Relaxed structures: Pt2GeSi

One point defect at a time was put into Pt2GeSi: Ge-on-Si antisite (site 4 of 4); Si-on-Ge antisite (site 2 of 4); Si interstitial. The perfect cell has 32 atoms. Its lattice was held, and the atoms relaxed.

A neutral Ge-on-Si antisite (site 4 of 4) in Pt2GeSi (Pm), 32-atom cell, relaxed in r2SCAN:
32
Lattice="0 -7.2888 0 8.32 0 -0.0111 -0.4549 -3.6444 8.3188" pbc="T T T"
Pt 3.262 -7.321 0.809
Pt 3.262 -3.613 0.809
Pt 7.542 -5.467 0.883
Pt 7.487 -1.822 0.88
Si 1.633 -5.467 0.968
Si 1.597 -1.822 0.971
Ge 5.046 -5.467 1.642
Si 5.066 -1.822 1.652
Si 7.202 -7.29 2.478
Si 7.202 -3.643 2.478
Ge 2.309 -7.285 3.2
Ge 2.309 -3.648 3.2
Pt 4.818 -7.352 3.291
Pt 0.585 -5.467 3.35
Pt 4.818 -3.581 3.291
Pt 0.567 -1.822 3.333
Pt 3.134 -9.111 4.915
Pt 7.16 -7.287 4.893
Pt 3.203 -5.467 4.927
Pt 7.16 -3.646 4.893
Si 5.535 -9.111 5.1
Si 5.56 -5.467 5.142
Ge 0.619 -9.111 5.829
Ge 0.631 -5.467 5.828
Ge 2.846 -7.282 6.632
Ge 2.846 -3.651 6.632
Ge 6.26 -7.293 7.339
Ge 6.26 -3.641 7.339
Pt 4.565 -9.111 7.472
Pt 0.395 -7.285 7.586
Pt 4.562 -5.467 7.574
Pt 0.395 -3.648 7.586

A neutral Ge-on-Si antisite (site 4 of 4) in Pt2GeSi (Pm), 32-atom cell, relaxed in PBEsol:
32
Lattice="0 -7.2778 0 8.2688 0 -0.0095 -0.4506 -3.6389 8.2672" pbc="T T T"
Pt 3.272 -7.312 0.809
Pt 3.272 -3.605 0.809
Pt 7.488 -5.458 0.851
Pt 7.432 -1.819 0.852
Si 1.636 -5.458 0.96
Si 1.599 -1.819 0.965
Ge 5.013 -5.458 1.649
Si 5.028 -1.819 1.651
Si 7.162 -7.279 2.454
Si 7.162 -3.638 2.454
Ge 2.283 -7.274 3.178
Ge 2.283 -3.642 3.178
Pt 4.794 -7.337 3.302
Pt 0.558 -5.458 3.319
Pt 4.794 -3.58 3.302
Pt 0.544 -1.819 3.305
Pt 3.109 -9.097 4.868
Pt 7.145 -7.277 4.872
Pt 3.171 -5.458 4.875
Pt 7.145 -3.64 4.872
Si 5.513 -9.097 5.073
Si 5.534 -5.458 5.101
Ge 0.617 -9.097 5.805
Ge 0.626 -5.458 5.803
Ge 2.828 -7.27 6.58
Ge 2.828 -3.646 6.58
Ge 6.212 -7.283 7.296
Ge 6.212 -3.634 7.296
Pt 4.515 -9.097 7.428
Pt 4.517 -5.458 7.512
Pt 0.401 -7.273 7.563
Pt 0.401 -3.644 7.563

A neutral Si-on-Ge antisite (site 2 of 4) in Pt2GeSi (Pm), 32-atom cell, relaxed in r2SCAN:
32
Lattice="0 -7.2888 0 8.32 0 -0.0111 -0.4549 -3.6444 8.3188" pbc="T T T"
Pt 3.259 -7.288 0.806
Pt 3.259 -3.645 0.806
Pt 7.55 -5.467 0.896
Pt 7.484 -1.822 0.877
Si 1.629 -5.467 0.98
Si 1.609 -1.822 0.959
Si 5.085 -5.467 1.653
Si 5.068 -1.822 1.655
Si 7.204 -7.285 2.482
Si 7.204 -3.648 2.482
Ge 2.303 -7.295 3.196
Pt 4.825 -7.284 3.243
Ge 2.303 -3.639 3.196
Pt 4.825 -3.649 3.243
Pt 0.566 -1.822 3.335
Pt 0.572 -5.467 3.423
Pt 3.201 -9.111 4.919
Pt 7.16 -7.263 4.903
Pt 3.141 -5.467 4.923
Pt 7.16 -3.67 4.903
Si 5.567 -9.111 5.133
Si 5.526 -5.467 5.13
Ge 0.635 -9.111 5.823
Si 0.632 -5.467 5.819
Ge 2.846 -7.289 6.629
Ge 2.846 -3.644 6.629
Ge 6.246 -7.291 7.348
Ge 6.246 -3.642 7.348
Pt 0.393 -7.219 7.516
Pt 0.393 -3.714 7.516
Pt 4.557 -9.111 7.583
Pt 4.545 -5.467 7.569

A neutral Si-on-Ge antisite (site 2 of 4) in Pt2GeSi (Pm), 32-atom cell, relaxed in PBEsol:
32
Lattice="0 -7.2778 0 8.2688 0 -0.0095 -0.4506 -3.6389 8.2672" pbc="T T T"
Pt 3.273 -7.278 0.809
Pt 3.273 -3.639 0.809
Pt 7.489 -5.458 0.864
Pt 7.43 -1.819 0.852
Si 1.628 -5.458 0.963
Si 1.611 -1.819 0.955
Si 5.042 -5.458 1.653
Si 5.029 -1.819 1.656
Si 7.162 -7.273 2.458
Si 7.162 -3.643 2.458
Ge 2.278 -7.285 3.175
Ge 2.278 -3.632 3.175
Pt 4.8 -7.272 3.259
Pt 4.8 -3.645 3.259
Pt 0.541 -1.819 3.309
Pt 0.55 -5.458 3.381
Pt 3.172 -9.097 4.871
Pt 7.148 -7.249 4.883
Pt 3.108 -5.458 4.874
Pt 7.148 -3.667 4.883
Si 5.544 -9.097 5.094
Si 5.5 -5.458 5.094
Ge 0.631 -9.097 5.801
Si 0.625 -5.458 5.79
Ge 2.828 -7.278 6.578
Ge 2.828 -3.639 6.578
Ge 6.201 -7.28 7.303
Ge 6.201 -3.636 7.303
Pt 4.512 -9.097 7.524
Pt 0.399 -7.212 7.501
Pt 4.501 -5.458 7.511
Pt 0.399 -3.704 7.501

A neutral Si interstitial in Pt2GeSi (Pm), 32-atom cell, relaxed in r2SCAN:
33
Lattice="0 -7.2888 0 8.32 0 -0.0111 -0.4549 -3.6444 8.3188" pbc="T T T"
Si 3.817 -5.467 0.672
Si 1.479 -5.467 0.937
Pt 7.393 -5.467 0.89
Pt 3.23 -3.208 0.931
Pt 7.364 -1.822 0.882
Pt 3.23 -0.436 0.931
Si 1.349 -1.822 0.99
Si 5.077 -1.822 1.69
Si 5.39 -5.467 2.2
Si 7.242 -7.303 2.525
Si 7.242 -3.631 2.525
Ge 2.346 -7.338 3.249
Ge 2.346 -3.595 3.249
Pt 0.686 -5.467 3.274
Pt 4.901 -7.419 3.425
Pt 4.901 -3.514 3.425
Pt 0.5 -1.822 3.364
Pt 3.096 -9.111 4.916
Pt 7.32 -7.215 4.929
Pt 3.244 -5.467 4.887
Pt 7.32 -3.718 4.929
Si 5.751 -9.111 5.019
Si 5.62 -5.467 5.201
Ge 0.74 -5.467 5.827
Ge 0.703 -9.111 5.858
Ge 2.907 -7.246 6.682
Ge 2.907 -3.687 6.682
Pt 4.723 -9.111 7.131
Ge 6.312 -7.275 7.309
Ge 6.312 -3.658 7.309
Pt 4.611 -5.467 7.504
Pt 0.422 -7.304 7.619
Pt 0.422 -3.629 7.619

A neutral Si interstitial in Pt2GeSi (Pm), 32-atom cell, relaxed in PBEsol:
33
Lattice="0 -7.2778 0 8.2688 0 -0.0095 -0.4506 -3.6389 8.2672" pbc="T T T"
Si 3.768 -5.458 0.669
Pt 7.325 -5.458 0.84
Pt 7.329 -1.819 0.846
Si 1.452 -5.458 0.934
Pt 3.239 -3.197 0.933
Pt 3.239 -0.442 0.933
Si 1.358 -1.819 1.016
Si 5.075 -1.819 1.696
Si 5.353 -5.458 2.192
Si 7.205 -7.29 2.493
Si 7.205 -3.626 2.493
Ge 2.313 -7.324 3.228
Pt 0.645 -5.458 3.248
Ge 2.313 -3.593 3.228
Pt 4.867 -7.404 3.422
Pt 4.867 -3.513 3.422
Pt 0.483 -1.819 3.355
Pt 3.212 -5.458 4.834
Pt 3.09 -9.097 4.88
Pt 7.296 -7.199 4.902
Pt 7.296 -3.718 4.902
Si 5.741 -9.097 4.986
Si 5.587 -5.458 5.153
Ge 0.704 -9.097 5.848
Ge 0.744 -5.458 5.803
Ge 2.886 -7.24 6.635
Ge 2.886 -3.676 6.635
Pt 4.696 -9.097 7.094
Ge 6.267 -7.252 7.254
Ge 6.267 -3.665 7.254
Pt 4.563 -5.458 7.448
Pt 0.424 -7.281 7.597
Pt 0.424 -3.635 7.597
